Orthorhombic HoMo2Fe10 from first principles

The starting structure is Materials Project mp-1224139.

Method
VASP relaxed the atoms and the lattice in PBE, with PBE PAW potentials (Fe_pv, Mo_pv, Ho_3), a 520 eV cutoff, Gaussian smearing of 0.1 eV and 6×6×6 k-points along the computed cell's own vectors. The spins are collinear and spin–orbit coupling is left out, so no moment has an orbital part. An atom's moment is the part within a sphere round it, so the atoms' moments needn't add up to the cell's. In a test, such moments on V to Ni lay typically 0.2 to 0.4 μB from measured ordered moments. In a test, a search of spin orders like the one below ended with antiparallel spins for three in four known antiferromagnets, and with parallel ones for seven in eight ferromagnets.

Computing times, on virtual CPUs of a shared server
Method | k-points | Work | Runs | Total CPU time
PBE (VASP) | 6×6×6 | 1 cell of 13 atoms, relaxed | 6 | 12 h
A total includes any relaxation, mostly from another method's geometry, and further runs for band edges, spin states, other properties or references, whose cells and meshes can differ.

The 4f electrons of Ho are frozen in the core, as in Ho³⁺, so no computed moment includes theirs. By Hund's rules the free ion has 10 μB, from spin and orbit together, and a crystal's field can lower that. The PBE formation energy is against the pure elements, each relaxed by the same method, and has no fitted corrections. In a test on known compounds, such values lay typically 0.05 eV per atom from measured enthalpies, and over 0.18 in one case of ten. It doesn't show whether the crystal is stable against other compounds.

Results
Property | Method and value
Net spin moment of the 13-atom cell, without the 4f electrons of Ho | PBE gives 18.16 μB
Formation energy | PBE gives −0.015 eV/atom
Volume | PBE gives 13.19 Å³ per atom

In PBE the state given has antiparallel spins that don't cancel, and no gap or one of under 0.1 eV. Its spins started with sizes of 3 μB on Fe. The crystal was first relaxed from a start with parallel spins, and two other patterns of signs were then tried at that geometry. The first state is the one given. The nearest other had antiparallel spins that don't cancel, with a net moment of 13.97 μB for this cell, and lay 51 meV per atom of Fe above it. An order that wasn't tried may lie lower. The relaxation kept the symmetry of the atoms and their starting spins. Any distortions of under 0.02 Å were then averaged out.

Structure
The crystal is orthorhombic, Immm (No. 71), with a = 4.716 Å, b = 8.499 Å, c = 8.559 Å. These and the sites are of the conventional cell, and the computed one has 13 atoms.

Element | Site | Position | Spin moment in PBE, without the 4f electrons of Ho (μB)
Fe | 4h | 1/2, 0.2186, 0 | 2.10
Fe | 4j | 1/2, 0, 0.2268 | 1.92
Fe | 8k | 1/4, 1/4, 1/4 | 1.69
Fe | 4g | 0, 0.3577, 0 | 2.46
Mo | 4i | 0, 0, 0.3575 | −0.50
Ho | 2a | 0, 0, 0 | −0.34

Experiment
The measured saturation moment per atom is 0.2846 μB at 5 K (Ayres de Campos et al., 1999; on samples of about this composition whose sites are disordered; it includes the orbital moment). The measured ordered moment of Fe is 1.2 μB at 6 K (Ayres de Campos et al., 1999; on samples of about this composition whose sites are disordered; it includes the orbital moment). The measured ordered moment of Ho is 10.1 μB at 6 K (Ayres de Campos et al., 1999; on samples of about this composition whose sites are disordered; it includes the orbital moment).